Crystal record: SrYbMg4Bi4 (C2/m)

The starting structure is that of YbMg2Bi2 (P-3m1), with 1/2 of the Yb replaced by Sr in one ordered arrangement.

PBEsol: plane-wave DFT (VASP), gave the structure
SevenNet-0: machine-learned potential, relaxed for itself

Computing times, on virtual CPUs of a shared server
Method | k-points | One run
PBEsol (VASP) | 7×7×4 | 2.1 min on 16 CPUs
SevenNet-0 | n/a | under 1 s on 1 CPU
One run is the wall time to compute the 10-atom cell from scratch, at fixed geometry with those k-points, plus any analysis of its bands, orbitals and charges, which differs between methods.

Spin-orbit coupling is left out of the properties listed below, though the crystal holds Bi. PBEsol: The 4f electrons are frozen in the core as in Yb2+, so there are no 4f levels or moments; without U the 4f levels lie too near the Fermi level. PBEsol (VASP): With the Yb_2 pseudopotential, volumes can be far from those in all-electron runs with the same functional: YbO's is 5% smaller and YbF2's over 10% smaller, while YbS's is 4% larger.

Property | PBEsol | SevenNet-0
Band gap (eV) | 0.44 | n/a
Formation energy (eV/atom) | −0.598 | −0.550
Volume per atom (Å³) | 30.07 | 31.82
Bulk modulus (GPa) | n/a | 29
Harmonic-mean electron mass (m_e) | 0.033 | n/a
Harmonic-mean hole mass (m_e) | 0.08 | n/a

In PBEsol the valence edge is mainly Bi p; the conduction edge is mainly Bi s and Yb s. In ABINIT, PBEsol gives a band gap of 0.00 eV and a formation energy of −0.549 eV/atom.

At 0 K, SevenNet-0 finds no imaginary vibration in a supercell of 20 atoms.

{"space_group": "C2/m (No. 12)", "abc_angstrom": [17.441, 4.754, 8.223], "angles": [90, 118.12, 90], "sites": [["Mg", "4i", 0.3149, 0, 0.6486], ["Mg", "4i", 0.8128, 0, 0.1455], ["Sr", "2a", 0, 0, 0], ["Yb", "2d", 0, 0.5, 0.5], ["Bi", "4i", 0.1203, 0, 0.4597], ["Bi", "4i", 0.379, 0, 0.0522]]}